Relaxed structures: PdNi3Ge4

A uniaxial stress strained PdNi3Ge4 along [100]. Positive strain is tensile. Indices refer to the conventional cell of the ordered crystal (Pm). The atoms and the rest of the lattice relaxed, so that the only stress is the imposed one.

PdNi3Ge4 (Pm), -1% uniaxial strain along [100], relaxed in PBEsol (GPAW):
{"group": "Pm", "cell": {"a": 5.371, "b": 3.492, "c": 5.884, "beta": 90.23}, "sites": [["Ge", "1a", 0.2002, 0, 0.5743], ["Ge", "1a", 0.6718, 0, 0.9197], ["Ge", "1b", 0.3147, 0.5, 0.102], ["Ge", "1b", 0.8071, 0.5, 0.4043], ["Ni", "1a", 0.0036, 0, 0.1941], ["Ni", "1a", 0.512, 0, 0.3081], ["Ni", "1b", 0.4958, 0.5, 0.6853], ["Pd", "1b", 0.9948, 0.5, 0.8122]]}

PdNi3Ge4 (Pm), -2% uniaxial strain along [100], relaxed in PBEsol (GPAW):
{"group": "Pm", "cell": {"a": 5.317, "b": 3.515, "c": 5.893, "beta": 90.23}, "sites": [["Ge", "1a", 0.2, 0, 0.5753], ["Ge", "1a", 0.6713, 0, 0.9189], ["Ge", "1b", 0.3147, 0.5, 0.1034], ["Ge", "1b", 0.8075, 0.5, 0.4033], ["Ni", "1a", 0.0041, 0, 0.1942], ["Ni", "1a", 0.5121, 0, 0.3075], ["Ni", "1b", 0.4955, 0.5, 0.6856], ["Pd", "1b", 0.9947, 0.5, 0.8119]]}

PdNi3Ge4 (Pm), -3% uniaxial strain along [100], relaxed in PBEsol (GPAW):
{"group": "Pm", "cell": {"a": 5.262, "b": 3.539, "c": 5.9, "beta": 90.23}, "sites": [["Ge", "1a", 0.2, 0, 0.5764], ["Ge", "1a", 0.671, 0, 0.918], ["Ge", "1b", 0.3146, 0.5, 0.1049], ["Ge", "1b", 0.8076, 0.5, 0.4021], ["Ni", "1a", 0.0047, 0, 0.1945], ["Ni", "1a", 0.5123, 0, 0.3066], ["Ni", "1b", 0.4953, 0.5, 0.686], ["Pd", "1b", 0.9946, 0.5, 0.8114]]}

PdNi3Ge4 (Pm), -3% uniaxial strain along [100], other dimensions held, relaxed in PBEsol (GPAW):
{"group": "Pm", "cell": {"a": 5.262, "b": 3.473, "c": 5.873, "beta": 90.23}, "sites": [["Ge", "1a", 0.1987, 0, 0.5741], ["Ge", "1a", 0.6695, 0, 0.9198], ["Ge", "1b", 0.3158, 0.5, 0.1031], ["Ge", "1b", 0.8089, 0.5, 0.404], ["Ni", "1a", 0.005, 0, 0.1931], ["Ni", "1a", 0.5131, 0, 0.3085], ["Ni", "1b", 0.495, 0.5, 0.685], ["Pd", "1b", 0.9941, 0.5, 0.8124]]}
